Tetragonal Na2LaYS4 from first principles

Na2LaYS4 was built from LiLuS2 (I41/amd) by replacing 50% of the Lu by Y in an ordered pattern, then replacing Lu by La, then replacing Li by Na.

The geometry is from HSE06 (VASP, 520 eV cutoff) under symmetry constraints. Single-point runs followed with PBEsol+SOC (GPAW). Values from r2SCAN (VASP) and the machine-learned potential PET-MAD-S 1.6 follow a separate relaxation.

Computing times, on virtual CPUs of a shared Intel Xeon server
Method | k-points | One run
HSE06 (VASP) | 3×3×3 | not given
r2SCAN (VASP) | 6×6×6 | not given
PBEsol+SOC (GPAW) | 6×6×6 | 3.6 min on 2 CPUs
revTPSS (VASP) | 6×6×6 | not given
MVS (VASP) | 6×6×6 | not given
PET-MAD-S 1.6 | n/a | under 1 s on 1 CPU
One run is the wall time to compute the 8-atom cell from scratch, at fixed geometry with those k-points, plus any analysis of its bands, orbitals and charges, which differs between methods. Semilocal runs correct the energies, forces and stresses of HSE06 (VASP) for a coarse k-mesh, and a single run's time leaves them out.

The formation energy's elemental references include the S8 molecule. The HSE06 k-mesh is coarse, which can put its gap about 0.05 eV off.

{"space_group": "I-4m2 (No. 119)", "abc_angstrom": [5.655, 5.655, 11.957], "angles": [90, 90, 90], "sites": [["Na", "2d", 0.5, 0, 0.25], ["Na", "2b", 0, 0, 0.5], ["S", "4e", 0, 0, 0.226], ["S", "4f", 0, 0.5, 0.009], ["Y", "2a", 0, 0, 0], ["La", "2c", 0, 0.5, 0.25]]}

Na has 6 S at 2.83 to 3.28 Å; La has 6 S at 2.84 to 2.88 Å; Y has 6 S at 2.70 to 2.83 Å.

At 0 K, PBEsol in the program VASP finds no imaginary vibration at the zone centre.

Property | Method and value
Band gap (eV) | HSE06 gives 3.23, r2SCAN gives 2.69, PBEsol+SOC gives 2.17
Formation energy (eV/atom) | HSE06 gives −2.012, r2SCAN gives −2.132, PET-MAD-S 1.6 gives −2.158
Volume per atom (Å³) | HSE06 gives 23.90, r2SCAN gives 23.84, PET-MAD-S 1.6 gives 23.85
Bulk modulus (GPa) | PET-MAD-S 1.6 gives 51
Harmonic-mean electron mass (m_e) | r2SCAN gives 0.446
Shear modulus (GPa) | PET-MAD-S 1.6 gives 33

In HSE06 the gap is direct; the valence edge is mainly S p; the conduction edge is mainly Y d and La d.